Relaxed structures: SrAu4Sb4

In SrAu4Sb4, every Au atom was replaced by Cu, Zn or Ag. Each began in the structure of SrAu4Sb4, and the atoms and the lattice relaxed within its symmetry.

SrAu4Sb4 (I4/m), relaxed in PBEsol:
{"group": "I4/m", "cell": {"a": 9.591, "c": 5.274}, "sites": [["Au", "8h", 0.076, 0.7309, 0.5], ["Sb", "8h", 0.1553, 0.6884, 0], ["Sr", "2a", 0, 0, 0]]}

SrAu4Sb4 (I4/m), relaxed in HSEsol:
{"group": "I4/m", "cell": {"a": 9.581, "c": 5.272}, "sites": [["Au", "8h", 0.0741, 0.7275, 0.5], ["Sb", "8h", 0.1587, 0.6913, 0], ["Sr", "2a", 0, 0, 0]]}

SrAu4Sb4 (I4/m), relaxed in HSE06:
{"group": "I4/m", "cell": {"a": 9.692, "c": 5.339}, "sites": [["Au", "8h", 0.0735, 0.727, 0.5], ["Sb", "8h", 0.1606, 0.6919, 0], ["Sr", "2a", 0, 0, 0]]}

SrCu4Sb4 (I4/m), unstable to distortion according to a learned potential, relaxed in HSE06:
{"group": "I4/m", "cell": {"a": 9.438, "c": 4.671}, "sites": [["Cu", "8h", 0.0751, 0.7782, 0.5], ["Sb", "8h", 0.1573, 0.6616, 0], ["Sr", "2a", 0, 0, 0]]}

SrZn4Sb4 (I4/m), unstable to distortion according to a learned potential, relaxed in PBEsol:
{"group": "I4/m", "cell": {"a": 8.877, "c": 5.212}, "sites": [["Sb", "8h", 0.1127, 0.2501, 0.5], ["Sr", "2a", 0, 0, 0], ["Zn", "8h", 0.0607, 0.3573, 0]]}

SrZn4Sb4 (I4/m), unstable to distortion according to a learned potential, relaxed in HSE06:
{"group": "I4/m", "cell": {"a": 9.08, "c": 5.222}, "sites": [["Sb", "8h", 0.1073, 0.2517, 0.5], ["Sr", "2a", 0, 0, 0], ["Zn", "8h", 0.0603, 0.3571, 0]]}

SrAg4Sb4 (I4/m), relaxed in HSEsol:
{"group": "I4/m", "cell": {"a": 9.7, "c": 5.334}, "sites": [["Ag", "8h", 0.0658, 0.7189, 0.5], ["Sb", "8h", 0.1679, 0.7017, 0], ["Sr", "2a", 0, 0, 0]]}

SrAg4Sb4 (I4/m), relaxed in HSE06:
{"group": "I4/m", "cell": {"a": 9.842, "c": 5.422}, "sites": [["Ag", "8h", 0.0631, 0.7177, 0.5], ["Sb", "8h", 0.1715, 0.7045, 0], ["Sr", "2a", 0, 0, 0]]}

SrCu4Sb4 (I4/m), held on the lattice of SrAu4Sb4, relaxed in PBEsol:
{"group": "I4/m", "cell": {"a": 9.592, "c": 5.274}, "sites": [["Cu", "8h", 0.0779, 0.7255, 0.5], ["Sb", "8h", 0.1708, 0.682, 0], ["Sr", "2a", 0, 0, 0]]}

SrCu4Sb4 (I4/m), held on the lattice of SrAu4Sb4, relaxed in HSE06:
{"group": "I4/m", "cell": {"a": 9.693, "c": 5.338}, "sites": [["Cu", "8h", 0.0674, 0.7301, 0.5], ["Sb", "8h", 0.1804, 0.6912, 0], ["Sr", "2a", 0, 0, 0]]}
